Ti3MoAl2 (Cmmm)

Ti3MoAl2 was built from Ti3MoGa2 (Cmmm) by replacing Ga by Al.

r2SCAN: meta-GGA DFT (our DFT code), gave the structure
PBEsol: plane-wave DFT (our DFT code), relaxed for itself
SevenNet-l3i5: machine-learned potential, relaxed for itself
LDA: plane-wave DFT (VASP), at the r2SCAN geometry

Computing times, on virtual CPUs of a shared AMD EPYC server
Method | k-points | One run
r2SCAN (our DFT code) | 9×9×11 | 85 s on 1 CPU
PBEsol (our DFT code) | 9×9×11 | 44 s on 1 CPU
LDA (VASP) | 9×9×11 | not given
r2SCAN+SOC (our DFT code) | 9×9×11 | 64 s on 2 CPUs
SevenNet-l3i5 | n/a | under 1 s on 1 CPU
PBEsol+DMFT (w2dynamics) | 10×8×8 | not given
One run is the wall time to compute the 6-atom cell from scratch, at fixed geometry with those k-points, plus any analysis of its bands, orbitals and charges, which differs between methods. DMFT's k-points and times are for primitive cells, which can have fewer atoms, and one run covers its bands and all the iterations of its loop.

The density of states is a broadened average over interpolated bands, and can be 20% or more from the value at the Fermi level itself.

The crystal is orthorhombic (Cmmm). Its primitive cell in JSON:
{"lattice_angstrom": [[2.1955, -6.5162, 0.0], [2.1955, 6.5162, 0.0], [0.0, 0.0, 3.3453]], "species": ["Ti", "Ti", "Ti", "Al", "Al", "Mo"], "fractional": [[0.0, 0.0, 0.0], [0.6626, 0.3374, 0.0], [0.3374, 0.6626, 0.0], [0.8375, 0.1625, 0.5], [0.1625, 0.8375, 0.5], [0.5, 0.5, 0.5]]}

At 0 K, PBEsol finds no imaginary vibration at the zone centre, though SevenNet-l3i5 finds a vibration that is very soft or unstable.

Property | r2SCAN | PBEsol | SevenNet-l3i5 | LDA
Formation energy (eV/atom) | −0.419 | −0.382 | −0.358 | n/a
Volume per atom (Å³) | 15.95 | 15.64 | 16.14 | n/a
Bulk modulus (GPa) | 141 | 141 | n/a | n/a
Density of states at E_F (states/eV per atom) | 0.36 | 0.44 | n/a | 0.47
Shear modulus (GPa) | 67 | 61 | n/a | n/a
Debye temperature from elasticity (K) | 481 | 457 | n/a | n/a
Highest phonon at Γ (cm⁻¹) | n/a | 377 | 328 | n/a

It has no band gap in r2SCAN, and the states at the Fermi level are mainly Ti d. Dynamical mean-field theory (PBEsol+DMFT in w2dynamics; U = 3.2 eV and J = 0.53 eV on Mo d; U = 3.7 eV and J = 0.57 eV on Ti d) describes the paramagnet at 600 K. Such results depend on U and J. The paramagnet is a Fermi liquid. It has a mass enhancement of 1.2 and no large unscreened d moment.